Crystal record: CaTlTeI (R3m)

The starting structure is a calculated one from the Alexandria database (agm005200201).

How was it computed?
Our DFT code relaxed the cell in r2SCAN+rVV10, with our DFT code's soft PAW datasets, plane waves to 500 eV, Gaussian smearing of 0.02 eV. That geometry also served for the hybrid HSE06 (VASP) and the hybrid HISS (our DFT code). A copy was also relaxed with rVV10 (our DFT code).

Computing times, on virtual CPUs of a shared AMD EPYC server
Method | k-points | One run
r2SCAN+rVV10 (our DFT code) | 8×8×8 | 64 s on 1 CPU
r2SCAN+rVV10 (VASP) | 8×8×8 | not given
rVV10 (our DFT code) | 8×8×8 | 43 s on 1 CPU
r2SCAN (VASP) | 8×8×8 | not given
SCAN+rVV10 (VASP) | 8×8×8 | not given
HSE06 (VASP) | 4×4×4 | not given
HISS (our DFT code) | 4×4×4 | 65 s on 1 CPU
HSE06 (our DFT code) | 4×4×4 | 60 s on 1 CPU
One run is the wall time to compute the 4-atom cell from scratch, at fixed geometry with those k-points, plus any analysis of its bands, orbitals and charges, which differs between methods. Semilocal runs correct the energies, forces and stresses of HSE06 (VASP), HISS (our DFT code) and HSE06 (our DFT code) for a coarse k-mesh, and a single run's time leaves them out.

Spin-orbit coupling is left out of the properties listed below, though the crystal holds I, Te and Tl. The formation energy's elemental references include the I2 molecule. HISS is a doubly range-separated hybrid on PBE, with exact exchange only at middle range. The HSE06 k-mesh is coarse, which can put its gap about 0.1 eV off.

Where are the atoms?
The crystal is trigonal, R3m (No. 160, hexagonal axes), with a = 4.510 Å, c = 25.327 Å. Its sites are Ca 3a (0, 0, 0.1905); Te 3a (0, 0, 0.5913); I 3a (0, 0, 0.7829); Tl 3a (0, 0, 0.0027). Ca has 3 I at 3.21 and 3 Te at 3.12 Å; Tl has 3 Te at 3.27 Å.

What is known of its stability?
At 0 K, rVV10 finds no imaginary vibration at the zone centre.

What does the calculation predict?
Property | r2SCAN+rVV10 | HSE06 | rVV10 | HISS
Band gap (eV) | 2.28 | 2.65 | 1.90 | 2.74
Formation energy (eV/atom) | −1.393 | n/a | −1.263 | n/a
Volume per atom (Å³) | 37.18 | n/a | 37.93 | n/a
Bulk modulus (GPa) | n/a | n/a | 23 | n/a
Harmonic-mean electron mass (m_e) | 0.963 | n/a | 0.937 | n/a
Harmonic-mean hole mass (m_e) | 0.47 | 0.45 | 0.45 | 0.44

In r2SCAN+rVV10 the gap is indirect; the valence edge is mainly Te p, I p and Tl s. LDA in the program Quantum ESPRESSO disagrees on the volume per atom, giving 34.28 Å³.